Relaxed structures: In2CN2O2

In In2CN2O2, every In atom was replaced by Lu or Bi. Each began in the structure of In2CN2O2, and the atoms and the lattice relaxed within its symmetry.

In2CN2O2 (P63/mmc), relaxed in r2SCAN (VASP):
{"group": "P6_3/mmc", "cell": {"a": 3.5, "c": 16.547}, "sites": [["C", "2b", 0, 0, 0.25], ["In", "4f", "1/3", "2/3", 0.0919], ["N", "4e", 0, 0, 0.1757], ["O", "4f", "1/3", "2/3", 0.5542]]}

In2CN2O2 (P63/mmc), relaxed in PBEsol (VASP):
{"group": "P6_3/mmc", "cell": {"a": 3.499, "c": 16.478}, "sites": [["C", "2b", 0, 0, 0.25], ["In", "4f", "1/3", "2/3", 0.0919], ["N", "4e", 0, 0, 0.1751], ["O", "4f", "1/3", "2/3", 0.5539]]}

In2CN2O2 (P63/mmc), relaxed in GAM (VASP):
{"group": "P6_3/mmc", "cell": {"a": 3.551, "c": 16.916}, "sites": [["C", "2b", 0, 0, 0.25], ["In", "4f", "1/3", "2/3", 0.0933], ["N", "4e", 0, 0, 0.1771], ["O", "4f", "1/3", "2/3", 0.5558]]}

In2CN2O2 (P63/mmc), relaxed in SCAN (VASP):
{"group": "P6_3/mmc", "cell": {"a": 3.498, "c": 16.487}, "sites": [["C", "2b", 0, 0, 0.25], ["In", "4f", "1/3", "2/3", 0.0916], ["N", "4e", 0, 0, 0.1756], ["O", "4f", "1/3", "2/3", 0.5542]]}

In2CN2O2 (P63/mmc), relaxed in LDA (SIESTA):
{"group": "P6_3/mmc", "cell": {"a": 3.483, "c": 16.417}, "sites": [["C", "2b", 0, 0, 0.25], ["In", "4f", "1/3", "2/3", 0.0917], ["N", "4e", 0, 0, 0.1738], ["O", "4f", "1/3", "2/3", 0.5528]]}

Lu2CN2O2 (P63/mmc), relaxed in PBEsol (VASP):
{"group": "P6_3/mmc", "cell": {"a": 3.607, "c": 16.144}, "sites": [["C", "2b", 0, 0, 0.25], ["Lu", "4f", "1/3", "2/3", 0.0881], ["N", "4e", 0, 0, 0.1736], ["O", "4f", "1/3", "2/3", 0.5512]]}

Lu2CN2O2 (P63/mmc), relaxed in SCAN (VASP):
{"group": "P6_3/mmc", "cell": {"a": 3.606, "c": 16.163}, "sites": [["C", "2b", 0, 0, 0.25], ["Lu", "4f", "1/3", "2/3", 0.088], ["N", "4e", 0, 0, 0.1742], ["O", "4f", "1/3", "2/3", 0.5513]]}

Bi2CN2O2 (P63/mmc), relaxed in PBEsol (VASP):
{"group": "P6_3/mmc", "cell": {"a": 3.891, "c": 16.537}, "sites": [["Bi", "4f", "1/3", "2/3", 0.0915], ["C", "2b", 0, 0, 0.25], ["N", "4e", 0, 0, 0.1753], ["O", "4f", "1/3", "2/3", 0.5482]]}

Bi2CN2O2 (P63/mmc), relaxed in GAM (VASP):
{"group": "P6_3/mmc", "cell": {"a": 3.982, "c": 16.772}, "sites": [["Bi", "4f", "1/3", "2/3", 0.0913], ["C", "2b", 0, 0, 0.25], ["N", "4e", 0, 0, 0.1764], ["O", "4f", "1/3", "2/3", 0.5483]]}

Bi2CN2O2 (P63/mmc), relaxed in SCAN (VASP):
{"group": "P6_3/mmc", "cell": {"a": 3.905, "c": 16.546}, "sites": [["Bi", "4f", "1/3", "2/3", 0.0913], ["C", "2b", 0, 0, 0.25], ["N", "4e", 0, 0, 0.1758], ["O", "4f", "1/3", "2/3", 0.5479]]}

Bi2CN2O2 (P63/mmc), relaxed in LDA (SIESTA):
{"group": "P6_3/mmc", "cell": {"a": 3.886, "c": 16.524}, "sites": [["Bi", "4f", "1/3", "2/3", 0.0924], ["C", "2b", 0, 0, 0.25], ["N", "4e", 0, 0, 0.1742], ["O", "4f", "1/3", "2/3", 0.5484]]}

Lu2CN2O2 (P63/mmc), held on the lattice of In2CN2O2, relaxed in r2SCAN (VASP):
{"group": "P6_3/mmc", "cell": {"a": 3.499, "c": 16.552}, "sites": [["C", "2b", 0, 0, 0.25], ["Lu", "4f", "1/3", "2/3", 0.0899], ["N", "4e", 0, 0, 0.1759], ["O", "4f", "1/3", "2/3", 0.5506]]}

Lu2CN2O2 (P63/mmc), held on the lattice of In2CN2O2, relaxed in PBEsol (VASP):
{"group": "P6_3/mmc", "cell": {"a": 3.499, "c": 16.48}, "sites": [["C", "2b", 0, 0, 0.25], ["Lu", "4f", "1/3", "2/3", 0.0894], ["N", "4e", 0, 0, 0.1752], ["O", "4f", "1/3", "2/3", 0.5505]]}

Lu2CN2O2 (P63/mmc), held on the lattice of In2CN2O2, relaxed in SCAN (VASP):
{"group": "P6_3/mmc", "cell": {"a": 3.497, "c": 16.487}, "sites": [["C", "2b", 0, 0, 0.25], ["Lu", "4f", "1/3", "2/3", 0.09], ["N", "4e", 0, 0, 0.1758], ["O", "4f", "1/3", "2/3", 0.5509]]}
